Computed properties of Al3P2N (Cmc21)

This crystal was derived from BN (P63mc) by replacing 66.7% of the N by P in an ordered pattern, then replacing B by Al.

The geometry is from PBEsol (our DFT code, 420 eV cutoff) under symmetry constraints. Single-point runs followed with the hybrid HSE06@PBE (GPAW) and SCAN (VASP). Values from the machine-learned potential PET-OMAD-S follow a separate relaxation.

Computing times, on virtual CPUs of a shared Intel Xeon (Granite Rapids) server
Method | k-points | One run
PBEsol (our DFT code) | 5×5×5 | 69 s on 1 CPU
SCAN (VASP) | 5×5×5 | not given
HSE06@PBE (GPAW) | 3×3×3 | not given
PET-OMAD-S | n/a | under 1 s on 1 CPU
One run is the wall time to compute the 12-atom cell from scratch, at fixed geometry with those k-points, plus any analysis of its bands, orbitals and charges, which differs between methods.

The formation energy's elemental references include orthorhombic P. The hardness isn't simulated, but is estimated as 0.151 times the shear modulus, by Teter's empirical rule. In tests on known covalent crystals, that was typically within 20% of the measured hardness, and at times 50% off. It leaves out the hardening of real samples by alloying, dopants and other defects.

The crystal is orthorhombic, Cmc21 (No. 36), with a = 10.879 Å, b = 6.203 Å, c = 5.805 Å. Its sites are Al 8b (0.3567, 0.306, 0.472), 4a (0, 0.620, 0.047); P 8b (0.1593, 0.175, 0.377); N 4a (0, 0.649, 0.380).

Property | Method and value
Band gap (eV) | PBEsol gives 1.81, HSE06@PBE gives 2.70, SCAN gives 2.31
Formation energy (eV/atom) | PBEsol gives −0.780, PET-OMAD-S gives −0.780
Volume per atom (Å³) | PBEsol gives 16.32, PET-OMAD-S gives 16.30
Mean static permittivity | PBEsol gives 11.8
Bulk modulus (GPa) | PBEsol gives 114, PET-OMAD-S gives 110
Vickers hardness estimate (GPa) | PBEsol gives 8.5, PET-OMAD-S gives 8.0
Harmonic-mean electron mass (m_e) | PBEsol gives 0.353

In PBEsol the gap is indirect; the valence edge is mainly P p; the conduction edge is mainly Al p and Al s.

At 0 K, PBEsol finds no imaginary vibration at the zone centre.